Crystal record: AuAsP2O7 (C2)

This crystal was modelled from AuSbP2O7 (C2; itself made from Mn2V2O7 by substitution) by replacing Sb by As.

The geometry is from PBEsol (VASP, 520 eV cutoff) under symmetry constraints. Single-point runs followed with the hybrid PBE0@PBE (GPAW). Values from the machine-learned potential MACE-MPA-0 follow a separate relaxation.

Computing times, on virtual CPUs of a shared server
Method | k-points | One run
PBEsol (VASP) | 5×5×6 | not given
r2SCAN (VASP) | 5×5×6 | not given
PBE0@PBE (GPAW) | 3×3×3 | 6.6 min on 2 CPUs
MACE-MPA-0 | n/a | under 1 s on 1 CPU
One run is the wall time to compute the 11-atom cell from scratch, at fixed geometry with those k-points, plus any analysis of its bands, orbitals and charges, which differs between methods.

A machine-learned potential finds that this structure, once disturbed, distorts and gains at least 71 meV per atom. The PBE0@PBE k-mesh misses a band edge, which was reached by a step of 0.09 eV along the PBEsol bands. The formation energy's elemental references include orthorhombic P. In PBEsol, the conduction edge lies off the points of symmetry and was only roughly located, which at times puts the electron mass 10% or more off.

data_AuAsP2O7
_symmetry_space_group_name_H-M 'C2'
_symmetry_Int_Tables_number 5
_cell_length_a 6.697
_cell_length_b 9.547
_cell_length_c 4.492
_cell_angle_alpha 90
_cell_angle_beta 102.72
_cell_angle_gamma 90
loop_
_atom_site_label
_atom_site_fract_x
_atom_site_fract_y
_atom_site_fract_z
O1 0 0.5588 0.5
O2 0.2628 0.6302 0.2332
O3 0.1967 0.3633 0.2872
O4 0.1314 0.0048 0.2552
P1 0.289 0.0055 0.5749
As1 0 0.152 0
Au1 0 0.7815 0

Band gap (eV): PBEsol gives 2.00, PBE0@PBE gives 4.41
Formation energy (eV/atom): PBEsol gives −1.532, MACE-MPA-0 gives −1.609
Volume per atom (Å³): PBEsol gives 12.73, MACE-MPA-0 gives 13.70
Harmonic-mean electron mass (m_e): PBEsol gives 1.463

In PBEsol the gap is indirect; the valence edge is mainly Au d and O p; the conduction edge is mainly Au s and O p.

At 0 K, MACE-MPA-0 finds it unstable, with imaginary vibration at the zone centre (down to 40i cm⁻¹).